Crystal record: TiNb3Li4 (Im-3m)

This crystal was derived from NbRu (Pm-3m) by replacing Ru by Li, then replacing 25% of the Nb by Ti in an ordered pattern.

How was it computed?
PBEsol: plane-wave DFT, gave the structure
SevenNet-0: machine-learned potential, relaxed for itself

Computing times, on virtual CPUs of a shared Intel Xeon (Granite Rapids) server
Method | k-points | One run
PBEsol | 8×8×8 | 24 s on 1 CPU
SevenNet-0 | n/a | under 1 s on 1 CPU
One run is the wall time to compute the 8-atom cell from scratch, at fixed geometry with those k-points, plus any analysis of its bands, orbitals and charges, which differs between methods.

The density of states is a broadened average over interpolated bands, and can be 20% or more from the value at the Fermi level itself. PBEsol: This metal's shear constants change too much with the k-mesh or smearing to give.

Where are the atoms?
The crystal is cubic (Im-3m). Its primitive cell in POSCAR format:
TiNb3Li4
1.0
3.095 3.095 3.095
-3.095 3.095 -3.095
-3.095 -3.095 3.095
Ti Nb Li
1 3 4
Direct
0 0 0
0 0.5 0.5
0.5 0 0.5
0.5 0.5 0
0.5 0 0
0.5 0.5 0.5
0 0 0.5
0 0.5 0

What does the calculation predict?
Formation energy (eV/atom): PBEsol gives 0.631, SevenNet-0 gives 0.551
Volume per atom (Å³): PBEsol gives 14.82, SevenNet-0 gives 14.86
Bulk modulus (GPa): PBEsol gives 87, SevenNet-0 gives 79
Density of states within 0.4 eV of E_F (states/eV per atom): PBEsol gives 0.65

It has no band gap in PBEsol, and the states at the Fermi level are mainly Nb d and Ti d.

What is known of its stability?
At 0 K, PBEsol finds no imaginary vibration at the zone centre, though SevenNet-0 finds it unstable, with imaginary vibration at the zone centre (down to 71i cm⁻¹). In PBEsol it is unstable against its elements.